Crystal record: Ga2In2As2PSb (P2)

This crystal was derived from Ga2Al2As3Sb (Cmm2; itself made from AlAs by substitution) by replacing 33.3% of the As by P in an ordered pattern, then replacing Al by In.

Structure relaxed by r2SCAN in our DFT code. Relaxed separately: the hybrid HSE06 (our DFT code) and PBEsol (our DFT code).

Computing times, on virtual CPUs of a shared AMD EPYC server
Method | k-points | One run
r2SCAN (our DFT code) | 5×5×5 | 1.7 min on 1 CPU
PBEsol (our DFT code) | 5×5×5 | 63 s on 1 CPU
r2SCAN+SOC (our DFT code) | 5×5×5 | 79 s on 2 CPUs
HSE06 (our DFT code) | 3×3×3 | 81 s on 1 CPU
TPSSh (VASP) | 3×3×3 | not given
One run is the wall time to compute the 8-atom cell from scratch, at fixed geometry with those k-points, plus any analysis of its bands, orbitals and charges, which differs between methods. Semilocal runs correct the energies, forces and stresses of HSE06 (our DFT code) and TPSSh (VASP) for a coarse k-mesh, and a single run's time leaves them out.

Spin-orbit coupling is left out of the properties listed below, though the crystal holds Sb. The formation energy's elemental references include orthorhombic P. The hardness isn't simulated, but is estimated as 0.151 times the shear modulus, by Teter's empirical rule. In tests on known covalent crystals, that was typically within 20% of the measured hardness, and at times 50% off. It leaves out the hardening of real samples by alloying, dopants and other defects. The HSE06 k-mesh is coarse, which can put its gap about 0.1 eV off. A review of the runs doubts the band gap from TPSSh (VASP), as the run may have ended in a false, metastable or unconverged electronic or spin state.

Property | Method and value
Band gap (eV) | r2SCAN gives 0.09, HSE06 gives 0.40, PBEsol gives 0.00
Formation energy (eV/atom) | r2SCAN gives −0.326, HSE06 gives −0.317, PBEsol gives −0.178
Volume per atom (Å³) | r2SCAN gives 26.36, HSE06 gives 26.42, PBEsol gives 26.10
Bulk modulus (GPa) | PBEsol gives 59
Vickers hardness estimate (GPa) | PBEsol gives 4.7
Harmonic-mean electron mass (m_e) | HSE06 gives 0.041

The r2SCAN gap is so narrow that the bands may be crossed or inverted. The tight-binding model GFN1-xTB has no result, as it failed a test of convergence.

At 0 K, r2SCAN finds no imaginary vibration at the zone centre.

The crystal is monoclinic, P2 (No. 3), with a = 5.930 Å, b = 5.989 Å, c = 5.938 Å, β = 90.4°. Its sites are In 2e (0.254, 0.987, 0.262); Ga 2e (0.253, 0.511, 0.737); P 1b (0, 0.731, 1/2); As 1d (1/2, 0.272, 1/2), 1c (1/2, 0.731, 0); Sb 1a (0, 0.270, 0).